Computed properties of CuGa2S4 (P-3m1)

This crystal was built from CrGa2S4 (P-3m1) by replacing Cr by Cu.

How was it computed?
Structure relaxed by rVV10 in our DFT code. Also run on that structure: the hybrid HSE06 (VASP). Relaxed separately: r2SCAN+rVV10 (our DFT code).

Computing times, on virtual CPUs of a shared AMD EPYC server
Method | k-points | One run
rVV10 (our DFT code) | 12×12×3 | 29 s on 1 CPU
r2SCAN+rVV10 (our DFT code) | 12×12×3 | 22 s on 1 CPU
r2SCAN-L (VASP) | 12×12×3 | not given
HSE06 (our DFT code) | 10×10×3 | 50 s on 4 CPUs
HSE06 (VASP) | 12×12×4 | not given
PBEsol+DMFT (w2dynamics) | 10×10×4 | not given
One run is the wall time to compute the 7-atom cell from scratch, at fixed geometry with those k-points, plus any analysis of its bands, orbitals and charges, which differs between methods. HSE06 (VASP) takes its exact exchange from every second k-point along each axis. DMFT's k-points and times are for primitive cells, which can have fewer atoms, and one run covers its bands and all the iterations of its loop.

rVV10: This metal's shear constants change too much with the k-mesh or smearing to give. The formation energy's elemental references include the S8 molecule. HSE06 tends to make a metal's bands too wide and its moments too large, so a GGA is often nearer to measurement. The density of states is a broadened average over interpolated bands, and can be 20% or more from the value at the Fermi level itself. The geometry comes from the rVV10 functional, which tends to make lattice constants too large, by up to about 3%.

Where are the atoms?
The crystal is trigonal (P-3m1). Its primitive cell in POSCAR format:
CuGa2S4
1.0
3.6782 0 0
-1.8391 3.1854 0
0 0 12.2034
S Cu Ga
4 1 2
Direct
0.3333 0.6667 0.1019
0.6667 0.3333 0.8981
0.3333 0.6667 0.6274
0.6667 0.3333 0.3726
0 0 0
0.3333 0.6667 0.2863
0.6667 0.3333 0.7137

What is known of its stability?
At 0 K, rVV10 finds no imaginary vibration at the zone centre.

What does the calculation predict?
Property | Method and value
Formation energy (eV/atom) | rVV10 gives −0.604, r2SCAN+rVV10 gives −0.681
Volume per atom (Å³) | rVV10 gives 20.43, r2SCAN+rVV10 gives 19.55
Bulk modulus (GPa) | rVV10 gives 44, r2SCAN+rVV10 gives 45
Density of states at E_F (states/eV per atom) | rVV10 gives 0.39, r2SCAN+rVV10 gives 0.37, HSE06 gives 0.24
Highest phonon at Γ (cm⁻¹) | rVV10 gives 408, r2SCAN+rVV10 gives 445

It has no band gap in rVV10, and the states at the Fermi level are mainly S p and Cu d. It has none in HSE06 either. Dynamical mean-field theory (PBEsol+DMFT in w2dynamics; U = 9.4 eV and J = 0.98 eV on Cu d; a static U of 3 eV on S p) describes the paramagnet at 600 K. Such results depend on U and J, and some true Mott insulators stay metals. The paramagnet is a Fermi liquid. It has a mass enhancement of 1.1 and no large unscreened d moment.